Relaxed structures: Ge4Si3C3

One point defect at a time was put into Ge4Si3C3: Si vacancy (next to 4 Ge); Ge vacancy (next to 1 Ge and 3 Si); Ge vacancy (next to 1 C). The perfect cell has 30 atoms. Its lattice was held, and the atoms relaxed.

Ge4Si3C3 (Cm), relaxed in r2SCAN (VASP):
{"group": "Cm", "cell": {"a": 11.052, "b": 3.407, "c": 8.842, "beta": 116.72}, "sites": [["C", "2a", 0.0857, 0.5, 0.9173], ["C", "2a", 0.387, 0, 0.0446], ["C", "2a", 0.4309, 0, 0.8933], ["Ge", "2a", 0.1005, 0.5, 0.693], ["Ge", "2a", 0.2901, 0.5, 0.4683], ["Ge", "2a", 0.3352, 0.5, 0.7625], ["Ge", "2a", 0.4688, 0.5, 0.1923], ["Si", "2a", 0.0046, 0, 0.4884], ["Si", "2a", 0.1972, 0, 0.0141], ["Si", "2a", 0.2, 0, 0.2761]]}

Ge4Si3C3 (Cm), relaxed in PBEsol (GPAW):
{"group": "Cm", "cell": {"a": 10.949, "b": 3.393, "c": 8.88, "beta": 116.45}, "sites": [["C", "2a", 0.0848, 0.5, 0.9196], ["C", "2a", 0.3869, 0, 0.0412], ["C", "2a", 0.4327, 0, 0.8962], ["Ge", "2a", 0.0992, 0.5, 0.6959], ["Ge", "2a", 0.2878, 0.5, 0.4711], ["Ge", "2a", 0.3367, 0.5, 0.7657], ["Ge", "2a", 0.4669, 0.5, 0.1891], ["Si", "2a", 0.0058, 0, 0.4859], ["Si", "2a", 0.1973, 0, 0.0114], ["Si", "2a", 0.2019, 0, 0.2739]]}

Ge4Si3C3 (Cm), relaxed in MS-PBEl (VASP):
{"group": "Cm", "cell": {"a": 11.029, "b": 3.398, "c": 8.856, "beta": 116.65}, "sites": [["C", "2a", 0.0853, 0.5, 0.9169], ["C", "2a", 0.3867, 0, 0.0443], ["C", "2a", 0.4306, 0, 0.8936], ["Ge", "2a", 0.1006, 0.5, 0.6914], ["Ge", "2a", 0.2909, 0.5, 0.4702], ["Ge", "2a", 0.3357, 0.5, 0.7656], ["Ge", "2a", 0.4681, 0.5, 0.1911], ["Si", "2a", 0.0051, 0, 0.487], ["Si", "2a", 0.1965, 0, 0.0133], ["Si", "2a", 0.2005, 0, 0.2765]]}

A neutral Si vacancy (next to 4 Ge) in Ge4Si3C3 (Cm), 30-atom cell, relaxed in r2SCAN (VASP) (doubtful: the cell's symmetry or starting geometry may have kept it from a lower structure):
29
Lattice="5.5261 -5.1106 0.0156 5.5261 5.1106 0.0156 -3.9978 0 7.8861" pbc="T T T"
C 4.312 -0.024 0.591
C 4.312 3.431 0.591
C 4.226 -3.407 0.772
C 5.911 -0.005 0.839
C 5.911 3.412 0.839
C 5.883 -3.407 0.948
Ge 6.426 -1.685 1.94
Ge 0.899 -0.018 1.924
Ge 6.256 1.704 2.004
Ge 3.256 0.077 2.35
Ge 3.256 3.33 2.35
Ge 3.119 -3.407 2.576
Ge 4.392 1.704 3.818
Si 3.505 -1.609 4.084
Si 3.505 5.016 4.084
Ge 5.804 -1.453 4.296
Ge 0.278 -0.25 4.281
Si 0.599 1.704 5.601
Si 0.447 -2.181 5.735
Si 5.973 0.477 5.75
Ge 2.661 -1.722 6.413
Ge -2.865 0.018 6.398
Ge 2.822 1.704 6.37
C 3.047 -3.407 7.589
C 3 -0.005 7.571
C 3 3.412 7.571
Si -0.489 1.704 7.711
Si -0.546 -1.732 7.789
Si 4.98 0.028 7.804

A neutral Si vacancy (next to 4 Ge) in Ge4Si3C3 (Cm), 30-atom cell, relaxed in PBEsol (GPAW) (doubtful: the cell's symmetry or starting geometry may have kept it from a lower structure):
29
Lattice="5.4745 -5.0891 0.0097 5.4745 5.0891 0.0097 -3.9689 0 7.9439" pbc="T T T"
C 4.284 -0.015 0.576
C 4.284 3.407 0.576
C 4.211 -3.393 0.756
C 5.844 0.003 0.816
C 5.844 3.39 0.816
C 5.818 -3.393 0.921
Ge 6.351 -1.673 1.927
Ge 0.877 -0.024 1.917
Ge 6.208 1.696 1.997
Ge 3.236 0.117 2.342
Ge 3.236 3.276 2.342
Ge 3.117 -3.393 2.574
Ge 4.417 1.696 3.879
Si 3.446 -1.574 4.113
Si 3.446 4.967 4.113
Ge 5.781 -1.428 4.305
Ge 0.307 -0.268 4.295
Si 0.554 1.696 5.635
Si 0.41 -2.171 5.786
Si 5.884 0.475 5.796
Ge 2.799 1.696 6.415
Ge 2.637 -1.716 6.475
Ge -2.837 0.02 6.465
C 2.951 -0.001 7.637
C 2.951 3.394 7.637
C 2.981 -3.393 7.685
Si -0.512 1.696 7.778
Si -0.56 -1.718 7.861
Si 4.914 0.022 7.87

A neutral Ge vacancy (next to 1 Ge and 3 Si) in Ge4Si3C3 (Cm), 30-atom cell, relaxed in r2SCAN (VASP) (doubtful: the cell's symmetry or starting geometry may have kept it from a lower structure):
29
Lattice="5.5261 -5.1106 0.0156 5.5261 5.1106 0.0156 -3.9978 0 7.8861" pbc="T T T"
C 4.235 -3.438 0.609
C 4.235 0.031 0.609
C 5.838 -3.411 0.837
C 5.838 0.004 0.837
C 4.138 3.407 0.765
C 5.804 3.407 0.936
Ge 0.843 0.007 1.922
Ge 6.369 1.697 1.937
Ge 6.172 -1.704 2.01
Ge 3.213 -3.302 2.403
Ge 3.213 -0.105 2.403
Ge 3.03 3.407 2.574
Si 4.394 -1.704 3.79
Si 3.404 -5.027 4.08
Si 3.404 1.62 4.08
Ge 0.173 0.22 4.267
Ge 5.699 1.483 4.282
Si 0.529 -1.704 5.612
Si 5.855 -0.47 5.718
Si 0.329 2.173 5.702
Ge 2.771 -1.704 6.321
Ge -2.968 -0.022 6.38
Ge 2.558 1.726 6.396
C 2.912 -3.411 7.556
C 2.912 0.004 7.556
C 2.951 3.407 7.574
Si -0.573 -1.704 7.722
Si 4.891 -0.03 7.801
Si -0.635 1.733 7.786

A neutral Ge vacancy (next to 1 Ge and 3 Si) in Ge4Si3C3 (Cm), 30-atom cell, relaxed in PBEsol (GPAW) (doubtful: the cell's symmetry or starting geometry may have kept it from a lower structure):
29
Lattice="5.4745 -5.0891 0.0097 5.4745 5.0891 0.0097 -3.9689 0 7.9439" pbc="T T T"
C 4.206 -3.405 0.592
C 4.206 0.012 0.592
C 4.125 3.393 0.748
C 5.77 -3.389 0.816
C 5.77 -0.004 0.816
C 5.737 3.393 0.908
Ge 0.816 0.016 1.912
Ge 6.291 1.68 1.922
Ge 6.119 -1.696 2.009
Ge 3.186 -3.233 2.376
Ge 3.186 -0.16 2.376
Ge 3.03 3.393 2.56
Si 4.413 -1.696 3.89
Si 3.358 -4.973 4.111
Si 3.358 1.581 4.111
Ge 0.215 0.239 4.285
Ge 5.69 1.458 4.294
Si 0.49 -1.696 5.653
Si 5.763 -0.468 5.767
Si 0.288 2.164 5.757
Ge 2.756 -1.696 6.367
Ge -2.944 -0.022 6.449
Ge 2.531 1.718 6.459
C 2.861 -3.393 7.626
C 2.861 0 7.626
C 2.887 3.393 7.667
Si -0.595 -1.696 7.775
Si 4.825 -0.018 7.865
Si -0.65 1.714 7.855
